Relaxed structures: MoW2O8

In MoW2O8, one W atom in 6 (7-fold site) was replaced by V or Nb. All runs used one cell of 33 atoms, in which the atoms and the lattice relaxed.

MoW2O8 (Amm2), relaxed in SOGGA11 (VASP):
{"group": "Amm2", "cell": {"a": 3.8, "b": 6.596, "c": 10.185}, "sites": [["Mo", "2a", 0, 0, 0.3186], ["O", "2a", 0, 0, 0.498], ["O", "2b", 0.5, 0, 0.0025], ["O", "2b", 0.5, 0, 0.3103], ["O", "2b", 0.5, 0, 0.6914], ["O", "4d", 0, 0.1849, 0.8537], ["O", "4d", 0, 0.1978, 0.1403], ["W", "2a", 0, 0, 0.0032], ["W", "2a", 0, 0, 0.6881]]}

MoW2O8 (Amm2), relaxed in r2SCAN+D3(BJ) (our DFT code):
{"group": "Amm2", "cell": {"a": 3.775, "b": 6.508, "c": 10.154}, "sites": [["Mo", "2a", 0, 0, 0.3159], ["O", "2a", 0, 0, 0.501], ["O", "2b", 0.5, 0, 0.0013], ["O", "2b", 0.5, 0, 0.309], ["O", "2b", 0.5, 0, 0.6933], ["O", "4d", 0, 0.187, 0.8543], ["O", "4d", 0, 0.194, 0.142], ["W", "2a", 0, 0, 0.0012], ["W", "2a", 0, 0, 0.6855]]}

V substituting for W (7-fold site) in MoW2O8 (Amm2), 1 in 6, relaxed in r2SCAN (our DFT code):
33
Lattice="3.7579 -3.2554 5.0846 -3.7581 3.253 5.0832 -3.7567 -6.5069 0.0016" pbc="T T T"
O -3.766 -5.281 1.457
O 0.008 -1.227 1.455
W -3.802 -3.282 1.874
W 0.044 -3.227 1.874
O -1.879 -3.254 1.985
O -1.869 -6.485 3.135
O -1.889 -0.025 3.136
Mo -0.001 -0.001 3.142
O -3.778 -4.496 3.62
O 0.013 -4.463 3.602
O -3.77 -2.047 3.599
O 0.021 -2.013 3.619
O 0.006 -6.48 5.11
W -3.758 -3.276 5.113
O -1.878 -3.252 5.071
O 1.879 -3.264 5.084
O -5.635 -3.241 5.084
W 0.006 -3.231 5.115
O -3.766 -0.034 5.11
O 0.001 -0.002 5.084
O -3.754 -4.495 6.537
O -0.012 -4.511 6.53
O -3.745 -2 6.533
O -0.004 -2.014 6.541
V -3.758 -6.506 6.792
O -1.893 -6.516 7.02
O -1.865 0.007 7.018
O -1.879 -3.257 8.217
Mo 0.001 -3.275 8.284
Mo -3.76 -3.237 8.284
O -3.768 -5.205 8.757
O 0.01 -1.312 8.764
W -3.754 -6.509 10.043

V substituting for W (7-fold site) in MoW2O8 (Amm2), 1 in 6, relaxed in PBEsol (our DFT code):
33
Lattice="3.757 -3.2501 5.0615 -3.7569 3.2495 5.061 -3.7562 -6.4988 0.0004" pbc="T T T"
O -3.766 -5.27 1.45
O 0.01 -1.23 1.449
W -3.8 -3.279 1.877
W 0.043 -3.221 1.877
O -1.878 -3.25 1.964
O -1.87 -6.476 3.116
O -1.887 -0.024 3.115
Mo 0 0 3.146
O -3.776 -4.492 3.6
O 0.013 -4.458 3.58
O -3.769 -2.042 3.579
O 0.019 -2.008 3.6
O -0.001 -6.475 5.073
W -3.759 -3.269 5.096
O 1.877 -3.26 5.061
O -5.634 -3.238 5.061
O -1.878 -3.249 5.053
W 0.003 -3.23 5.096
O -3.756 -0.026 5.073
O 0 0 5.062
O -3.754 -4.503 6.507
O -0.013 -4.518 6.498
O -3.743 -1.982 6.499
O -0.003 -1.996 6.509
V 0 0 6.795
O -1.903 -6.509 6.988
O -1.854 0.009 6.988
O -1.878 -3.25 8.173
Mo 0.002 -3.267 8.247
Mo -3.759 -3.234 8.246
O -3.766 -5.197 8.705
O 0.01 -1.305 8.708
W 0 -0.001 10.008

V substituting for W (7-fold site) in MoW2O8 (Amm2), 1 in 6, relaxed in SOGGA11 (VASP):
33
Lattice="3.7852 -3.2925 5.0876 -3.7851 3.2921 5.0873 -3.7847 -6.5841 0.0003" pbc="T T T"
O -3.788 -5.289 1.412
O 0.003 -1.295 1.413
W -3.821 -3.309 1.916
O -1.892 -3.293 1.932
W 0.036 -3.274 1.916
O -1.886 -6.582 3.143
O -1.9 -0.003 3.142
Mo 0 0 3.263
O -3.787 -4.508 3.594
O -0.001 -4.5 3.584
O -3.784 -2.085 3.585
O 0.002 -2.077 3.595
O -0.003 -6.571 5.044
O -3.78 -0.013 5.043
O -0.001 0.001 5.034
O -5.674 -3.289 5.099
W -3.787 -3.306 5.138
O -1.893 -3.294 5.104
W 0.001 -3.28 5.137
O 1.888 -3.298 5.099
O -3.784 -4.585 6.511
O -0.005 -4.605 6.502
O -3.78 -1.979 6.499
O -0.001 -1.999 6.508
O -1.888 -6.589 7.021
O -1.897 0.005 7.022
V 0 -0.001 6.99
O -1.892 -3.292 8.223
Mo -3.788 -3.303 8.322
Mo 0.004 -3.282 8.322
O -3.788 -5.324 8.716
O 0.003 -1.261 8.713
W -0.001 -0.001 10.144

V substituting for W (7-fold site) in MoW2O8 (Amm2), 1 in 6, relaxed in r2SCAN+D3(BJ) (our DFT code):
33
Lattice="3.7528 -3.2482 5.0733 -3.7528 3.248 5.0731 -3.7514 -6.4945 0.0001" pbc="T T T"
O -3.76 -5.269 1.453
O 0.009 -1.226 1.451
W -3.797 -3.275 1.872
W 0.045 -3.22 1.871
O -1.876 -3.248 1.978
O -1.866 -6.472 3.127
O -1.884 -0.025 3.129
Mo 0 0 3.141
O -3.773 -4.487 3.611
O 0.014 -4.454 3.592
O -3.765 -2.041 3.591
O 0.022 -2.008 3.61
O 0.002 -6.467 5.096
W -3.756 -3.27 5.103
O 1.876 -3.258 5.073
O -5.627 -3.234 5.073
O -1.876 -3.247 5.059
W 0.003 -3.225 5.102
O -3.758 -0.029 5.096
O 0.001 -0.001 5.076
O -3.748 -4.488 6.524
O -0.012 -4.503 6.516
O -3.739 -1.992 6.516
O -0.003 -2.007 6.524
V 0 0 6.788
O -1.891 -6.504 7.007
O -1.86 0.008 7.004
O -1.876 -3.249 8.198
Mo 0.002 -3.266 8.264
Mo -3.754 -3.229 8.264
O -3.762 -5.194 8.735
O 0.011 -1.302 8.736
W -0.001 0 10.024

Nb substituting for W (7-fold site) in MoW2O8 (Amm2), 1 in 6, relaxed in r2SCAN (our DFT code):
33
Lattice="3.7866 -3.2675 5.0957 -3.7866 3.2675 5.0957 -3.7873 -6.5359 0" pbc="T T T"
O -3.783 -5.278 1.452
O -0.004 -1.258 1.452
W -3.782 -3.271 1.865
W -0.005 -3.265 1.865
O -1.894 -3.268 1.975
O -1.904 -6.534 3.139
O -1.883 -0.002 3.139
Mo 0 0 3.218
O -3.778 -4.483 3.613
O -0.009 -4.506 3.618
O -0.009 -2.053 3.613
O -3.778 -2.03 3.618
O 0.013 -6.523 5.115
O -5.676 -3.268 5.099
W -3.788 -3.271 5.093
O -1.894 -3.268 5.103
W 0.001 -3.265 5.093
O 1.889 -3.268 5.099
O -3.801 -0.013 5.115
O 0 0 5.062
O 0.002 -4.537 6.543
O -3.789 -1.999 6.543
O -3.785 -4.488 6.554
O -0.002 -2.048 6.554
Nb 0 0 6.994
O -1.86 -6.535 7.083
O -1.928 -0.001 7.083
Mo -3.78 -3.256 8.296
O -1.894 -3.268 8.255
Mo -0.007 -3.28 8.296
O -3.787 -5.271 8.766
O 0 -1.265 8.766
W 0 0 10.177

Nb substituting for W (7-fold site) in MoW2O8 (Amm2), 1 in 6, relaxed in PBEsol (our DFT code):
33
Lattice="3.7854 -3.262 5.0785 -3.7854 3.262 5.0785 -3.7861 -6.5247 0" pbc="T T T"
O -3.781 -5.265 1.449
O -0.005 -1.259 1.449
W -3.782 -3.267 1.869
W -0.004 -3.258 1.869
O -1.893 -3.262 1.964
O -1.901 -6.523 3.126
O -1.885 -0.002 3.126
Mo 0 0 3.201
O -3.777 -4.483 3.598
O -0.009 -4.502 3.603
O -3.777 -2.023 3.603
O -0.009 -2.042 3.598
O 0 0 5.042
O 0.01 -6.51 5.09
O -5.674 -3.262 5.081
W -3.787 -3.265 5.079
O -1.893 -3.262 5.087
W 0.001 -3.26 5.079
O 1.888 -3.262 5.081
O -3.796 -0.015 5.09
O -3.784 -4.486 6.537
O 0.002 -4.534 6.525
O -3.788 -1.991 6.525
O -0.002 -2.039 6.537
Nb 0 0 6.977
O -1.863 -6.524 7.058
O -1.923 0 7.058
O -1.893 -3.262 8.221
Mo -3.78 -3.251 8.267
Mo -0.006 -3.273 8.267
O -3.787 -5.253 8.735
O 0.001 -1.271 8.735
W 0 0 10.141

Nb substituting for W (7-fold site) in MoW2O8 (Amm2), 1 in 6, relaxed in SOGGA11 (VASP):
33
Lattice="3.8044 -3.304 5.1016 -3.8044 3.304 5.1016 -3.8051 -6.6087 0" pbc="T T T"
W 0 0 0.01
O -3.801 -5.307 1.432
O -0.004 -1.302 1.432
W -3.803 -3.311 1.908
O -1.903 -3.304 1.946
W -0.002 -3.298 1.908
O -1.911 -6.606 3.16
O -1.895 -0.003 3.16
Mo 0 0 3.25
O -3.799 -4.515 3.605
O -0.005 -4.531 3.599
O -3.8 -2.078 3.599
O -0.006 -2.094 3.605
O 0 0 5.042
O 0.003 -6.597 5.08
O -5.702 -3.303 5.122
W -3.806 -3.3 5.132
O -1.903 -3.304 5.121
W 0.001 -3.308 5.132
O 1.897 -3.305 5.122
O -3.808 -0.012 5.08
O -0.001 -4.623 6.522
O -3.804 -1.986 6.522
O -3.801 -4.562 6.55
O -0.004 -2.046 6.55
Nb 0 0 7.042
O -1.884 -6.612 7.06
O -1.921 0.003 7.06
Mo -3.799 -3.299 8.345
O -1.903 -3.304 8.279
Mo -0.006 -3.309 8.345
O -3.805 -5.347 8.765
O 0 -1.261 8.765

Nb substituting for W (7-fold site) in MoW2O8 (Amm2), 1 in 6, relaxed in r2SCAN+D3(BJ) (our DFT code):
33
Lattice="3.7811 -3.2608 5.0876 -3.7811 3.2608 5.0876 -3.7815 -6.522 0" pbc="T T T"
O -3.777 -5.267 1.45
O -0.005 -1.255 1.45
W -3.777 -3.265 1.864
W -0.005 -3.257 1.864
O -1.891 -3.261 1.973
O -1.9 -6.521 3.135
O -1.882 -0.001 3.135
Mo 0 0 3.209
O -3.772 -4.475 3.606
O -0.01 -4.496 3.611
O -3.772 -2.026 3.611
O -0.01 -2.047 3.606
O 0.011 -6.51 5.106
O -5.668 -3.261 5.09
W -3.782 -3.264 5.086
O -1.891 -3.261 5.096
W 0.001 -3.258 5.086
O 1.886 -3.261 5.09
O -3.793 -0.012 5.106
O 0 0 5.054
O -3.779 -4.479 6.545
O 0.002 -4.529 6.533
O -3.784 -1.993 6.533
O -0.002 -2.043 6.545
Nb 0 0 6.981
O -1.857 -6.522 7.074
O -1.925 0 7.074
O -1.891 -3.261 8.24
Mo -0.006 -3.273 8.282
Mo -3.775 -3.249 8.282
O -3.781 -5.258 8.752
O 0 -1.264 8.752
W 0 0 10.158

Nb substituting for W (7-fold site) in MoW2O8 (Amm2), 1 in 6, relaxed in HSE06 (our DFT code):
33
Lattice="3.7684 -3.2583 5.0765 -3.7684 3.2583 5.0765 -3.7682 -6.5163 0" pbc="T T T"
O -3.765 -5.27 1.451
O -0.004 -1.246 1.451
W -3.764 -3.264 1.846
W -0.004 -3.252 1.846
O -1.884 -3.258 1.961
O -1.929 -6.518 3.126
O -1.84 0.002 3.126
Mo 0 0 3.209
O -3.758 -4.471 3.599
O -0.01 -4.497 3.61
O -3.758 -2.019 3.61
O -0.01 -2.046 3.599
O 0 0 5.044
O 0.01 -6.509 5.105
O -5.646 -3.254 5.076
W -3.77 -3.255 5.069
O -1.884 -3.258 5.084
W 0.002 -3.262 5.069
O 1.878 -3.262 5.076
O -3.778 -0.007 5.105
O -3.764 -4.472 6.528
O -0.001 -4.518 6.521
O -3.767 -1.998 6.521
O -0.004 -2.044 6.528
Nb 0 0 6.96
O -1.855 -6.514 7.065
O -1.913 -0.002 7.065
O -1.884 -3.258 8.238
Mo -0.03 -3.268 8.256
Mo -3.739 -3.248 8.256
O -3.768 -5.255 8.735
O 0 -1.261 8.735
W 0 0 10.131
